Hg2ZnS3 (Imm2)

This crystal was built from Hg2ZnTe3 (Imm2; itself made from HgTe by substitution) by replacing Te by S.

Method
The geometry is from PBE (420 eV cutoff) under symmetry constraints. Single-point runs followed with the hybrid HSE06. Values from the machine-learned potential PET-MAD-S 1.6 and r2SCAN follow a separate relaxation.

Computing times, on virtual CPUs of a shared Intel Xeon (Granite Rapids) server
Method | k-points | One run
PBE | 5×5×5 | 54 s on 1 CPU
r2SCAN | 5×5×5 | 32 s on 1 CPU
HSE06 | 3×3×3 | 2.1 min on 1 CPU
PET-MAD-S 1.6 | n/a | under 1 s on 1 CPU
One run is the wall time to compute the 6-atom cell from scratch, at fixed geometry with those k-points, plus any analysis of its bands, orbitals and charges, which differs between methods.

Spin-orbit coupling is left out of the properties listed below, though the crystal holds Hg. The formation energy's elemental references include the S8 molecule.

Properties
Band gap (eV): PBE gives 0.11, HSE06 gives 1.08, r2SCAN gives 0.50
Formation energy (eV/atom): PBE gives −0.361, PET-MAD-S 1.6 gives −0.483
Volume per atom (Å³): PBE gives 24.40, PET-MAD-S 1.6 gives 23.70, r2SCAN gives 23.63
Bulk modulus (GPa): PBE gives 56, PET-MAD-S 1.6 gives 60, r2SCAN gives 64
Shear modulus (GPa): PBE gives 20, PET-MAD-S 1.6 gives 19, r2SCAN gives 20
Debye temperature from elasticity (K): PBE gives 205, PET-MAD-S 1.6 gives 197, r2SCAN gives 203

The PBE gap is so narrow that the bands may be crossed or inverted.

Stability
At 0 K, PBE finds no imaginary vibration at the zone centre.

Structure
The crystal is orthorhombic (Imm2). Its primitive cell in fractional coordinates:
a, b, c = 4.081, 5.836, 7.103 Å; α, β, γ = 65.74°, 106.7°, 90°
Zn 0.5 0.4996 0
S 0.6571 0.112 0.3143
S 0.3429 0.4263 0.6857
S 0 0.7167 0
Hg 0.1625 0.8352 0.325
Hg 0.8375 0.1603 0.675

Zn has 4 S at 2.35 to 2.40 Å; Hg has 4 S at 2.58 to 2.59 Å.